Computed properties of YCuInAl4 (P4/mmm)

This crystal was modelled from YRhInAl4 (P4/mmm) by replacing Rh by Cu.

How was it computed?
Our DFT code relaxed the cell in r2SCAN, with our DFT code's soft PAW datasets, plane waves to 500 eV, Gaussian smearing of 0.1 eV. A copy was also relaxed with PBEsol (our DFT code).

Computing times, on virtual CPUs of a shared AMD EPYC server
Method | k-points | One run
r2SCAN (our DFT code) | 9×9×6 | 53 s on 1 CPU
PBEsol (our DFT code) | 9×9×6 | 35 s on 1 CPU
r2SCAN+SOC (our DFT code) | 9×9×6 | 84 s on 1 CPU
MS-B86bl (VASP) | 9×9×6 | not given
HSE06 (our DFT code) | 7×7×5 | 36 s on 4 CPUs
One run is the wall time to compute the 7-atom cell from scratch, at fixed geometry with those k-points, plus any analysis of its bands, orbitals and charges, which differs between methods.

The resistivity is only the part that phonons cause in a perfect, ordered crystal, by the Boltzmann equation with harmonic phonons and no thermal expansion. In tests, half of 74 compounds measured 1.1 to 2 times r2SCAN's value, or 1.2 to 2.1 times PBEsol's, in part from their defects. A quarter measured more, carbides often several times as much, and a few about a third less than was computed. The mean over directions is the inverse of the mean conductivity, and is near a polycrystal's value.

Where are the atoms?
The crystal is tetragonal (P4/mmm). Its primitive cell in POSCAR format:
YCuInAl4
1.0
4.3645 0 0
0 4.3645 0
0 0 6.9218
Al Y Cu In
4 1 1 1
Direct
0 0.5 0.3083
0 0.5 0.6917
0.5 0 0.3083
0.5 0 0.6917
0 0 0
0 0 0.5
0.5 0.5 0

What is known of its stability?
At 0 K, r2SCAN finds no imaginary vibration in a supercell of 126 atoms, though the machine-learned potential SevenNet-l3i5 finds it unstable, with imaginary vibration in a supercell of 28 atoms (down to 65i cm⁻¹).

What does the calculation predict?
Method | Formation energy (eV/atom) | Volume per atom (Å³) | Resistivity from phonons at 300 K (mean over directions), in μΩ cm | Bulk modulus (GPa)
r2SCAN | −0.266 | 18.84 | 17.2 | n/a
PBEsol | −0.257 | 18.53 | 17.7 | 81

It has no band gap in r2SCAN. It has none in HSE06 either.